Trigonal ZrMoSe2Te2 from first principles

This crystal was modelled from HfPtSe2Te2 (P-3m1; itself made from PtSe2 by substitution) by replacing Hf by Zr, then replacing Pt by Mo.

Structure relaxed by r2SCAN+rVV10 in the program VASP. Also run on that structure: the hybrid HSE06 (VASP) and LDA (GPAW). Relaxed separately: rev-vdW-DF2 (VASP).

Computing times, on virtual CPUs of a shared Intel Xeon server
Method | k-points | One run
r2SCAN+rVV10 (VASP) | 10×10×3 | not given
rev-vdW-DF2 (VASP) | 10×10×3 | not given
LDA (GPAW) | 10×10×3 | 2.4 min on 2 CPUs
v2-sregTM (VASP) | 10×10×3 | not given
HSE06 (VASP) | 10×10×4 | not given
One run is the wall time to compute the 6-atom cell from scratch, at fixed geometry with those k-points, plus any analysis of its bands, orbitals and charges, which differs between methods. HSE06 (VASP) takes its exact exchange from every second k-point along each axis.

A machine-learned potential finds that this structure, once disturbed, distorts and gains at least 88 meV per atom. HSE06 tends to make a metal's bands too wide and its moments too large, so a GGA is often nearer to measurement. The density of states is a broadened average over interpolated bands, and can be 20% or more from the value at the Fermi level itself.

The crystal is trigonal (P-3m1). Its primitive cell in POSCAR format:
ZrMoSe2Te2
1.0
3.6597 0 0
-1.8298 3.1694 0
0 0 12.8897
Se Te Zr Mo
2 2 1 1
Direct
0.6667 0.3333 0.3829
0.3333 0.6667 0.6171
0.3333 0.6667 0.1497
0.6667 0.3333 0.8503
0 0 0
0 0 0.5

Property | r2SCAN+rVV10 | HSE06 | rev-vdW-DF2 | LDA
Formation energy (eV/atom) | −0.637 | n/a | −0.557 | n/a
Volume per atom (Å³) | 24.92 | n/a | 24.19 | n/a
Density of states at E_F (states/eV per atom) | 0.50 | 0.32 | 0.57 | 0.57

It has no band gap in r2SCAN+rVV10. It has none in HSE06 either. With 14×14×4 k-points in place of 10×10×3, r2SCAN+rVV10 gives a density of states at E_F of 0.43 states/eV per atom.